Relaxed structures: Ge3N4

One point defect at a time was put into Ge3N4: N vacancy (site 2 of 4); Li interstitial. The perfect cell has 28 atoms. Its lattice was held, and the atoms relaxed.

A neutral N vacancy (site 2 of 4) in Ge3N4 (P31c), 28-atom cell, relaxed in PBE (VASP):
27
Lattice="0 0 5.999 8.295 0 0 -4.1475 7.1837 0" pbc="T T T"
N -1.229 2.791 0.002
Ge 0.337 1.803 0.145
Ge -2.739 5.971 0.138
Ge 2.387 6.494 0.058
N 4.137 7.154 0.129
N 4.164 2.374 1.034
Ge 2.713 3.528 1.348
Ge 3.895 0.576 1.359
Ge 5.842 3.077 1.364
N 1.339 2.258 1.618
N 5.457 4.881 1.62
N 1.509 7.165 1.571
N 3.011 0.306 2.984
N 6.541 2.465 2.978
N 2.908 4.397 3.042
Ge 6.549 0.604 3.098
Ge 1.398 1.222 3.149
Ge 4.491 5.363 3.139
N 4.147 7.181 3.15
N 0.014 4.808 4.042
Ge -1.423 3.659 4.369
Ge 1.72 4.167 4.447
Ge -0.261 6.621 4.358
N 5.611 0.09 4.607
N 1.283 2.329 4.628
N -2.815 4.883 4.624
N -1.126 6.872 5.989

A neutral Li interstitial in Ge3N4 (P31c), 28-atom cell, relaxed in PBE (VASP):
{"group": "P3", "cell": {"a": 8.295, "c": 5.999}, "sites": [["Ge", "3d", 0.0808, 0.5822, 0.0228], ["Ge", "3d", 0.1645, 0.7516, 0.5227], ["Ge", "3d", 0.2511, 0.0973, 0.2221], ["Ge", "3d", 0.4184, 0.1795, 0.7248], ["Li", "1a", 0, 0, 0.7654], ["N", "1a", 0, 0, 0.1279], ["N", "1b", "1/3", "2/3", 0.0233], ["N", "1b", "1/3", "2/3", 0.5247], ["N", "1c", "2/3", "1/3", 0.6476], ["N", "3d", 0.0139, 0.6654, 0.2714], ["N", "3d", 0.0141, 0.6724, 0.7744], ["N", "3d", 0.2636, 0.0097, 0.5072], ["N", "3d", 0.3819, 0.0568, 0.9972]]}
